Relaxed structures: Ta3WMn2

Films of Ta3WMn2 were cut with (110) or (101) faces. Each has the bulk's composition, and bare surfaces. Indices refer to the conventional cell of the ordered crystal (P4/mmm). On the cubic axes of the simpler crystal in which Mn and W aren't told apart, (110) is of the type {110} and (101) is of the type {310}. The in-plane lattice was held at the bulk's, and all atoms relaxed.

Ta3WMn2 (P4/mmm), relaxed in PBEsol:
{"group": "P4/mmm", "cell": {"a": 3.091, "c": 9.322}, "sites": [["Mn", "2h", 0.5, 0.5, 0.16], ["Ta", "1a", 0, 0, 0], ["Ta", "2g", 0, 0, 0.3227], ["W", "1d", 0.5, 0.5, 0.5]]}

Ta3WMn2 (P4/mmm), relaxed in r2SCAN+rVV10:
{"group": "P4/mmm", "cell": {"a": 3.099, "c": 9.365}, "sites": [["Mn", "2h", 0.5, 0.5, 0.1601], ["Ta", "1a", 0, 0, 0], ["Ta", "2g", 0, 0, 0.3224], ["W", "1d", 0.5, 0.5, 0.5]]}

The (110) surface of Ta3WMn2 (P4/mmm), 8.7 Å film, relaxed in r2SCAN:
24
Lattice="9.3903 0 0 0 4.3941 0 0 0 19.5565" pbc="T T F"
W 4.695 0 6.412
Ta 3.041 2.197 6.498
Ta 6.349 2.197 6.498
Ta 0 2.197 6.581
Mn 1.541 0 6.699
Mn 7.849 0 6.699
Ta 0 0 8.698
Ta 3.047 0 8.655
Ta 6.343 0 8.655
Mn 1.521 2.197 8.679
W 4.695 2.197 8.655
Mn 7.87 2.197 8.679
Mn 1.521 0 10.878
W 4.695 0 10.902
Mn 7.87 0 10.878
Ta 0 2.197 10.858
Ta 3.047 2.197 10.901
Ta 6.343 2.197 10.901
Mn 1.541 2.197 12.857
Mn 7.849 2.197 12.857
Ta 0 0 12.975
Ta 3.041 0 13.059
Ta 6.349 0 13.059
W 4.695 2.197 13.144

The (110) surface of Ta3WMn2 (P4/mmm), 8.7 Å film, relaxed in PBEsol:
24
Lattice="9.322 0 0 0 4.3709 0 0 0 19.5565" pbc="T T F"
W 4.661 0 6.445
Ta 3.013 2.185 6.508
Ta 6.309 2.185 6.508
Ta 0 2.185 6.596
Mn 1.526 0 6.721
Mn 7.796 0 6.721
Ta 0 0 8.707
Ta 3.026 0 8.662
Ta 6.296 0 8.662
Mn 1.509 2.185 8.686
W 4.661 2.185 8.665
Mn 7.813 2.185 8.686
Ta 0 2.185 10.85
Mn 1.509 0 10.87
W 4.661 0 10.892
Mn 7.813 0 10.87
Ta 3.026 2.185 10.894
Ta 6.296 2.185 10.894
Mn 1.526 2.185 12.836
Mn 7.796 2.185 12.836
Ta 0 0 12.961
Ta 3.013 0 13.048
Ta 6.309 0 13.048
W 4.661 2.185 13.111

The (110) surface of Ta3WMn2 (P4/mmm), 8.7 Å film, relaxed in r2SCAN+rVV10:
24
Lattice="9.3649 0 0 0 4.3822 0 0 0 19.5565" pbc="T T F"
W 4.682 0 6.418
Ta 3.032 2.191 6.501
Ta 6.333 2.191 6.501
Ta 0 2.191 6.582
Mn 1.537 0 6.703
Mn 7.828 0 6.703
Ta 0 0 8.702
Ta 3.039 0 8.659
Ta 6.326 0 8.659
Mn 1.517 2.191 8.682
W 4.682 2.191 8.658
Mn 7.848 2.191 8.682
Mn 1.517 0 10.874
W 4.682 0 10.899
Mn 7.848 0 10.874
Ta 0 2.191 10.855
Ta 3.039 2.191 10.897
Ta 6.326 2.191 10.897
Mn 1.537 2.191 12.853
Mn 7.828 2.191 12.853
Ta 0 0 12.974
Ta 3.032 0 13.056
Ta 6.333 0 13.056
W 4.682 2.191 13.138

The (101) surface of Ta3WMn2 (P4/mmm), 11.7 Å film, spin-polarized, relaxed in r2SCAN:
24
Lattice="9.891 0 0 0 3.1071 0 0 0 23.7962" pbc="T T F"
Mn 1.005 1.554 6.286
Ta 6.057 0 6.673
W 4.031 1.554 7.377
Ta 8.88 0 7.585
Ta 1.976 0 8.365
Mn 6.958 1.554 8.518
Mn 9.846 1.554 9.412
Ta 5.041 0 9.508
W 2.995 1.554 10.389
Ta 7.929 0 10.464
Ta 0.944 0 11.352
Mn 6 1.554 11.442
Ta 4.049 0 12.444
Mn 8.884 1.554 12.354
Ta 6.956 0 13.333
W 1.999 1.554 13.408
Ta 9.843 0 14.289
Mn 5.038 1.554 14.384
Mn 7.926 1.554 15.278
Ta 3.018 0 15.432
Ta 6.004 0 16.211
W 0.962 1.554 16.42
Ta 8.828 0 17.123
Mn 3.988 1.554 17.511

The (101) surface of Ta3WMn2 (P4/mmm), 11.7 Å film, spin-polarized, relaxed in PBEsol:
24
Lattice="9.821 0 0 0 3.0907 0 0 0 23.7962" pbc="T T F"
Mn 0.92 1.545 6.559
Ta 6.011 0 6.686
W 4.016 1.545 7.402
Ta 8.806 0 7.599
Ta 1.96 0 8.389
Mn 6.907 1.545 8.54
Mn 9.776 1.545 9.433
Ta 5.015 0 9.515
W 2.976 1.545 10.404
Ta 7.873 0 10.469
Ta 0.932 0 11.356
Mn 5.958 1.545 11.447
Mn 8.822 1.545 12.349
Ta 4.026 0 12.44
Ta 6.906 0 13.327
W 1.982 1.545 13.392
Ta 9.764 0 14.281
Mn 5.003 1.545 14.364
Mn 7.872 1.545 15.256
Ta 2.998 0 15.407
Ta 5.973 0 16.197
W 0.942 1.545 16.394
Ta 8.769 0 17.11
Mn 4.038 1.545 17.237

The (101) surface of Ta3WMn2 (P4/mmm), 11.7 Å film, spin-polarized, relaxed in r2SCAN+rVV10:
24
Lattice="9.8643 0 0 0 3.0987 0 0 0 23.7962" pbc="T T F"
Mn 1.011 1.549 6.296
Ta 6.047 0 6.68
W 4.02 1.549 7.385
Ta 8.858 0 7.591
Ta 1.968 0 8.375
Mn 6.941 1.549 8.528
Mn 9.821 1.549 9.42
Ta 5.03 0 9.511
W 2.987 1.549 10.393
Ta 7.908 0 10.466
Ta 0.94 0 11.356
Mn 5.984 1.549 11.442
Ta 4.04 0 12.44
Mn 8.86 1.549 12.354
Ta 6.936 0 13.33
W 1.993 1.549 13.403
Ta 9.814 0 14.285
Mn 5.023 1.549 14.376
Mn 7.903 1.549 15.269
Ta 3.012 0 15.421
Ta 5.986 0 16.205
W 0.96 1.549 16.411
Ta 8.797 0 17.116
Mn 3.969 1.549 17.5
